Relaxed structures: EuGe3

In EuGe3, every Eu atom was replaced by Sc or La. Each began in the structure of EuGe3, and the atoms and the lattice relaxed within its symmetry.

EuGe3 (P63/mmc), spin-polarized, relaxed in PBEsol (VASP):
{"group": "P6_3/mmc", "cell": {"a": 6.215, "c": 4.85}, "sites": [["Eu", "2c", "1/3", "2/3", 0.25], ["Ge", "6h", 0.1442, 0.2885, 0.75]]}

EuGe3 (P63/mmc), spin-polarized, relaxed in r2SCAN (VASP):
{"group": "P6_3/mmc", "cell": {"a": 6.372, "c": 4.896}, "sites": [["Eu", "2c", "1/3", "2/3", 0.25], ["Ge", "6h", 0.139, 0.2781, 0.75]]}

LaGe3 (P63/mmc), relaxed in r2SCAN (VASP):
{"group": "P6_3/mmc", "cell": {"a": 6.424, "c": 4.914}, "sites": [["Ge", "6h", 0.1388, 0.2775, 0.75], ["La", "2c", "1/3", "2/3", 0.25]]}

LaGe3 (P63/mmc), relaxed in r2SCAN-L (VASP):
{"group": "P6_3/mmc", "cell": {"a": 6.4, "c": 4.979}, "sites": [["Ge", "6h", 0.1398, 0.2796, 0.75], ["La", "2c", "1/3", "2/3", 0.25]]}

LaGe3 (P63/mmc), relaxed in OFR2 (VASP):
{"group": "P6_3/mmc", "cell": {"a": 6.352, "c": 4.861}, "sites": [["Ge", "6h", 0.1406, 0.2811, 0.75], ["La", "2c", "1/3", "2/3", 0.25]]}

LaGe3 (P63/mmc), held on the lattice of EuGe3, relaxed in PBEsol (VASP):
{"group": "P6_3/mmc", "cell": {"a": 6.213, "c": 4.849}, "sites": [["Ge", "6h", 0.1432, 0.2865, 0.75], ["La", "2c", "1/3", "2/3", 0.25]]}

LaGe3 (P63/mmc), held on the lattice of EuGe3, relaxed in r2SCAN (VASP):
{"group": "P6_3/mmc", "cell": {"a": 6.371, "c": 4.895}, "sites": [["Ge", "6h", 0.1393, 0.2787, 0.75], ["La", "2c", "1/3", "2/3", 0.25]]}
